Relaxed structures: SbNbN2Cl2

Shear strain was applied to SbNbN2Cl2 between [1-100] and [0001]. The strain is the decrease of the right angle between them, in hundredths of a radian. Indices refer to the conventional cell of the ordered crystal (R3m). Only the atoms relaxed in the strained cells.

SbNbN2Cl2 (R3m), relaxed in PBE+D3(BJ) (VASP):
{"group": "R3m", "cell": {"a": 3.565, "c": 28.407}, "sites": [["Cl", "3a", 0, 0, 0.3898], ["Cl", "3a", 0, 0, 0.62], ["N", "3a", 0, 0, 0.1898], ["N", "3a", 0, 0, 0.7964], ["Nb", "3a", 0, 0, 0.1188], ["Sb", "3a", 0, 0, 0.8852]]}

SbNbN2Cl2 (R3m), relaxed in r2SCAN+rVV10 (VASP):
{"group": "R3m", "cell": {"a": 3.625, "c": 27.808}, "sites": [["Cl", "3a", 0, 0, 0.3812], ["Cl", "3a", 0, 0, 0.6104], ["N", "3a", 0, 0, 0.201], ["N", "3a", 0, 0, 0.8094], ["Nb", "3a", 0, 0, 0.8811], ["Sb", "3a", 0, 0, 0.1169]]}

SbNbN2Cl2 (R3m), relaxed in optB88-vdW (CP2K):
{"group": "R3m", "cell": {"a": 3.561, "c": 29.343}, "sites": [["Cl", "3a", 0, 0, 0.3892], ["Cl", "3a", 0, 0, 0.6241], ["N", "3a", 0, 0, 0.1881], ["N", "3a", 0, 0, 0.7923], ["Nb", "3a", 0, 0, 0.1174], ["Sb", "3a", 0, 0, 0.889]]}

SbNbN2Cl2 (R3m), +2.25% shear strain between [1-100] and [0001], relaxed in PBE+D3(BJ) (VASP):
{"group": "Cm", "cell": {"a": 6.175, "b": 3.565, "c": 9.646, "beta": 101.03}, "sites": [["Cl", "2a", 0.1006, 0.5, 0.8305], ["Cl", "2a", 0.3895, 0, 0.1402], ["N", "2a", 0.2005, 0, 0.6107], ["N", "2a", 0.3122, 0.5, 0.4305], ["Nb", "2a", 0.3769, 0.5, 0.6436], ["Sb", "2a", 0.1203, 0, 0.3445]]}

SbNbN2Cl2 (R3m), +2.25% shear strain between [1-100] and [0001], relaxed in r2SCAN+rVV10 (VASP):
{"group": "Cm", "cell": {"a": 6.278, "b": 3.625, "c": 9.459, "beta": 101.49}, "sites": [["Cl", "2a", 0.1014, 0.5, 0.8312], ["Cl", "2a", 0.3898, 0, 0.1438], ["N", "2a", 0.1982, 0, 0.603], ["N", "2a", 0.3114, 0.5, 0.4281], ["Nb", "2a", 0.3769, 0.5, 0.6431], ["Sb", "2a", 0.1223, 0, 0.3507]]}

SbNbN2Cl2 (R3m), +2.25% shear strain between [1-100] and [0001], relaxed in optB88-vdW (CP2K):
{"group": "Cm", "cell": {"a": 6.167, "b": 3.56, "c": 9.95, "beta": 100.63}, "sites": [["Cl", "2a", 0.1015, 0.5, 0.8324], ["Cl", "2a", 0.3855, 0, 0.1279], ["N", "2a", 0.2043, 0, 0.623], ["N", "2a", 0.3137, 0.5, 0.4358], ["Nb", "2a", 0.3782, 0.5, 0.6479], ["Sb", "2a", 0.1168, 0, 0.333]]}

SbNbN2Cl2 (R3m), +4.5% shear strain between [1-100] and [0001], relaxed in PBE+D3(BJ) (VASP):
{"group": "Cm", "cell": {"a": 6.176, "b": 3.565, "c": 9.602, "beta": 99.79}, "sites": [["Cl", "2a", 0.0913, 0.5, 0.8302], ["Cl", "2a", 0.3987, 0, 0.1405], ["N", "2a", 0.1974, 0, 0.6104], ["N", "2a", 0.3141, 0.5, 0.4305], ["Nb", "2a", 0.3726, 0.5, 0.6435], ["Sb", "2a", 0.1259, 0, 0.3448]]}

SbNbN2Cl2 (R3m), +4.5% shear strain between [1-100] and [0001], relaxed in r2SCAN+rVV10 (VASP):
{"group": "Cm", "cell": {"a": 6.279, "b": 3.625, "c": 9.415, "beta": 100.25}, "sites": [["Cl", "2a", 0.0925, 0.5, 0.8311], ["Cl", "2a", 0.3976, 0, 0.144], ["N", "2a", 0.1956, 0, 0.6029], ["N", "2a", 0.3135, 0.5, 0.4281], ["Nb", "2a", 0.3729, 0.5, 0.6431], ["Sb", "2a", 0.1279, 0, 0.3508]]}

SbNbN2Cl2 (R3m), +4.5% shear strain between [1-100] and [0001], relaxed in optB88-vdW (CP2K):
{"group": "Cm", "cell": {"a": 6.168, "b": 3.56, "c": 9.906, "beta": 99.39}, "sites": [["Cl", "2a", 0.0924, 0.5, 0.8322], ["Cl", "2a", 0.3947, 0, 0.1282], ["N", "2a", 0.2011, 0, 0.6228], ["N", "2a", 0.3152, 0.5, 0.4358], ["Nb", "2a", 0.3737, 0.5, 0.6478], ["Sb", "2a", 0.1229, 0, 0.3332]]}

SbNbN2Cl2 (R3m), +6.75% shear strain between [1-100] and [0001], relaxed in PBE+D3(BJ) (VASP):
{"group": "Cm", "cell": {"a": 6.178, "b": 3.565, "c": 9.559, "beta": 98.55}, "sites": [["Cl", "2a", 0.082, 0.5, 0.8299], ["Cl", "2a", 0.4079, 0, 0.1411], ["N", "2a", 0.1943, 0, 0.61], ["N", "2a", 0.3161, 0.5, 0.4304], ["Nb", "2a", 0.3683, 0.5, 0.6434], ["Sb", "2a", 0.1315, 0, 0.3453]]}

SbNbN2Cl2 (R3m), +6.75% shear strain between [1-100] and [0001], relaxed in r2SCAN+rVV10 (VASP):
{"group": "Cm", "cell": {"a": 6.281, "b": 3.625, "c": 9.372, "beta": 99.01}, "sites": [["Cl", "2a", 0.0837, 0.5, 0.8308], ["Cl", "2a", 0.4058, 0, 0.1443], ["N", "2a", 0.1928, 0, 0.6028], ["N", "2a", 0.3155, 0.5, 0.428], ["Nb", "2a", 0.3688, 0.5, 0.6431], ["Sb", "2a", 0.1333, 0, 0.351]]}

SbNbN2Cl2 (R3m), +6.75% shear strain between [1-100] and [0001], relaxed in optB88-vdW (CP2K):
{"group": "Cm", "cell": {"a": 6.17, "b": 3.56, "c": 9.863, "beta": 98.14}, "sites": [["Cl", "2a", 0.0835, 0.5, 0.8319], ["Cl", "2a", 0.4036, 0, 0.1288], ["N", "2a", 0.1981, 0, 0.6224], ["N", "2a", 0.3165, 0.5, 0.4357], ["Nb", "2a", 0.3693, 0.5, 0.6476], ["Sb", "2a", 0.129, 0, 0.3336]]}
